Crystal record: Rb2VF2Cl4 (C2/m)

The starting structure is a calculated one, made by putting other elements into a structure from the Materials Project or the Crystallography Open Database and relaxing it with the learned potential PET-OMat.

We optimised the atoms and lattice with plane-wave HSE06 in our DFT code, keeping the symmetry. We then ran PBEsol+SOC (VASP) on the result. For comparison we relaxed it with r2SCAN (our DFT code).

Computing times, on virtual CPUs of a shared AMD EPYC server
Method | k-points | One run
HSE06 (our DFT code) | 5×5×5 | 64 s on 6 CPUs
r2SCAN (our DFT code) | 5×5×5 | 2.1 min on 1 CPU
PBEsol+SOC (VASP) | 5×5×5 | not given
r2SCAN+D3(BJ)-ATM (our DFT code) | 5×5×5 | 49 s on 1 CPU
HSEsol (our DFT code) | 3×3×3 | 42 s on 2 CPUs
One run is the wall time to compute the 9-atom cell from scratch, at fixed geometry with those k-points, plus any analysis of its bands, orbitals and charges, which differs between methods.

Bulk Rb2VF2Cl4 was computed with parallel spins. At its relaxed geometry under PBEsol, the lower of two antiparallel starts ends within 15 meV per magnetic atom, so the true order is left open.

The crystal is monoclinic (C2/m). Its primitive cell in JSON:
{"lattice_angstrom": [[4.6528, -5.1067, -0.0246], [4.6528, 5.1067, -0.0246], [-4.4574, 0.0, 5.1353]], "species": ["F", "F", "Cl", "Cl", "Cl", "Cl", "V", "Rb", "Rb"], "fractional": [[0.1511, 0.1511, 0.428], [0.8489, 0.8489, 0.572], [0.77, 0.23, 0.5], [0.23, 0.77, 0.5], [0.2633, 0.2633, 0.9506], [0.7367, 0.7367, 0.0494], [0.0, 0.0, 0.5], [0.7738, 0.2262, 0.0], [0.2262, 0.7738, 0.0]]}

At 0 K, PBEsol in our DFT code finds no imaginary vibration at the zone centre.

Band gap (eV): HSE06 gives 3.13, r2SCAN gives 1.11, PBEsol+SOC gives 0.45
Formation energy (eV/atom): HSE06 gives −2.254, r2SCAN gives −2.346
Spin moment per atom (μB): HSE06 gives 0.11, r2SCAN gives 0.11, PBEsol+SOC gives 0.11
Volume per atom (Å³): HSE06 gives 26.99, r2SCAN gives 25.58

PBEsol+DMFT in the program w2dynamics has no result, as its self-consistent loop didn't settle.